Crystal record: CuAgAl2S2Se2 (P1)

This crystal was modelled from CuAlSSe (Cc; itself made from CuGaSe2 by substitution) by replacing 50% of the Cu by Ag in an ordered pattern.

The geometry is from PBE (VASP, 500 eV cutoff). Single-point runs followed with the hybrid B3PW91 (PySCF) and LAK (VASP). Values from the machine-learned potential PET-OMAD-S+D3(BJ) follow a separate relaxation.

Computing times, on virtual CPUs of a shared server
Method | k-points | One run
PBE (VASP) | 5×5×4 | not given
LAK (VASP) | 5×5×4 | not given
B3PW91 (PySCF) | 3×3×3 | 3.4 h on 1 CPU
PET-OMAD-S+D3(BJ) | n/a | under 1 s on 1 CPU
One run is the wall time to compute the 8-atom cell from scratch, at fixed geometry with those k-points, plus any analysis of its bands, orbitals and charges, which differs between methods.

The formation energy's elemental references include the S8 molecule.

Triclinic, P1 (No. 1), with a = 5.666 Å, b = 5.672 Å, c = 6.708 Å, α = 114.2°, β = 114.7°, γ = 90.1°
Al (0.736, 0.997, 0.500), (0.498, 0.237, 0.000)
S (0.641, 0.908, 0.764), (0.390, 0.095, 0.232)
Ag (0.278, 0.493, 0.500)
Cu (0.996, 0.778, 0.001)
Se (0.851, 0.628, 0.239), (0.112, 0.364, 0.763)

Al has 2 S at 2.29 to 2.30 and 2 Se at 2.41 to 2.43 Å; Cu has 2 S at 2.32 to 2.33 and 2 Se at 2.49 to 2.51 Å; Ag has 2 S at 2.52 to 2.53 and 2 Se at 2.64 to 2.66 Å.

Property | Method and value
Band gap (eV) | PBE gives 1.21, B3PW91 gives 2.53, LAK gives 2.03
Formation energy (eV/atom) | PBE gives −0.693, PET-OMAD-S+D3(BJ) gives −0.662
Volume per atom (Å³) | PBE gives 21.84, PET-OMAD-S+D3(BJ) gives 20.22
Bulk modulus (GPa) | PET-OMAD-S+D3(BJ) gives 75

In PBE the gap is direct; the valence edge is mainly Cu d and Se p; the conduction edge is mainly S s, Se s and Al s.

At 0 K, PBE finds no imaginary vibration at the zone centre. Its PBE energy of mixing from CuAlSSe and AgAlSSe in the Cc structure is +11 meV/atom.